Computed properties of V2WIr9 (R3m)

V2WIr9 was built from V2WCo9 (R3m) by replacing Co by Ir.

PBEsol: plane-wave DFT (VASP), gave the structure
PET-OMat-S: machine-learned potential, relaxed for itself

Computing times, on virtual CPUs of a shared server
Method | k-points | One run
PBEsol (VASP) | 8×8×8 | 2.5 min on 8 CPUs
TPSS (VASP) | 8×8×8 | 6.1 min on 12 CPUs
PET-OMat-S | n/a | under 1 s on 1 CPU
One run is the wall time to compute the 12-atom cell from scratch, at fixed geometry with those k-points, plus any analysis of its bands, orbitals and charges, which differs between methods.

The density of states is a broadened average over interpolated bands, and can be 20% or more from the value at the Fermi level itself.

The crystal is trigonal (R3m). Its primitive cell in POSCAR format:
V2WIr9
1.0
5.4248 0 0
-2.7124 -4.698 0
0 3.132 -6.5463
V Ir W
2 9 1
Direct
0.2192 0.4384 0.6576
0.9995 0.9991 0.9986
0.2234 0.9458 0.6682
0.7224 0.9458 0.6682
0.7224 0.4448 0.6682
0.7791 0.0567 0.3342
0.2775 0.0567 0.3342
0.2775 0.5551 0.3342
0.499 0.5002 0.9992
0.499 0.9979 0.9992
0.0012 0.5002 0.9992
0.7797 0.5594 0.3391

Property | PBEsol | PET-OMat-S
Formation energy (eV/atom) | −0.458 | −0.463
Volume per atom (Å³) | 13.90 | 14.31
Bulk modulus (GPa) | n/a | 341
Density of states within 0.4 eV of E_F (states/eV per atom) | 0.52 | n/a

It has no band gap in PBEsol, and the states at the Fermi level are mainly Ir d and V d.

At 0 K, PET-OMat-S finds no imaginary vibration in a supercell of 48 atoms.